Pb6Sn4S6TeSe3 (Cm)

Pb6Sn4S6TeSe3 was modelled from Pb3Sn2S3Se2 (R3m; itself made from PbS by substitution) by replacing 25% of the Se by Te in an ordered pattern.

PBEsol: plane-wave DFT (VASP), gave the structure
PET-MAD-S 1.6: machine-learned potential, relaxed for itself
r2SCAN: meta-GGA DFT (VASP), at the PBEsol geometry

Computing times, on virtual CPUs of a shared Intel Xeon server
Method | k-points | One run
PBEsol (VASP) | 5×3×5 | 3.9 min on 6 CPUs
r2SCAN (VASP) | 5×3×5 | 6.6 min on 8 CPUs
HSE06 (VASP) | 3×2×3 | 16 min on 16 CPUs
PET-MAD-S 1.6 | n/a | under 1 s on 1 CPU
One run is the wall time to compute the 20-atom cell from scratch, at fixed geometry with those k-points, plus any analysis of its bands, orbitals and charges, which differs between methods.

Spin-orbit coupling is left out of the properties listed below, though the crystal holds Pb and Te. The formation energy's elemental references include the S8 molecule.

The crystal is monoclinic (Cm). Its primitive cell in POSCAR format:
Pb6Sn4S6TeSe3
1.0
2.1053 -3.6464 0
6.3076 3.6417 0.008
-2.0875 1.2257 17.1833
S Te Se Sn Pb
6 1 3 4 6
Direct
0.4517 0.1485 0.9034
0.9554 0.6506 0.9108
0.7482 0.2483 0.4964
0.2507 0.7471 0.5014
0.1518 0.0474 0.3035
0.6509 0.5493 0.3018
0.8482 0.9483 0.6964
0.3475 0.4465 0.6949
0.5486 0.8491 0.0971
0.0496 0.3477 0.0992
0.9981 0.0038 0.9961
0.4996 0.5004 0.9992
0.2938 0.1093 0.5875
0.7951 0.5913 0.5903
0.9026 0.3118 0.8053
0.4051 0.7946 0.8103
0.7002 0.8982 0.4004
0.1992 0.4035 0.3984
0.1015 0.7034 0.2029
0.6022 0.2008 0.2045

Property | Method and value
Band gap (eV) | r2SCAN gives 0.11
Formation energy (eV/atom) | PBEsol gives −0.483, PET-MAD-S 1.6 gives −0.560
Volume per atom (Å³) | PBEsol gives 26.35, PET-MAD-S 1.6 gives 27.71

At 0 K, PET-MAD-S 1.6 finds a vibration that is very soft or unstable. Its PBEsol energy of mixing from Pb3Sn2S3Se2 and Pb3Sn2S3Te2 in the R3m structure is +3 meV/atom.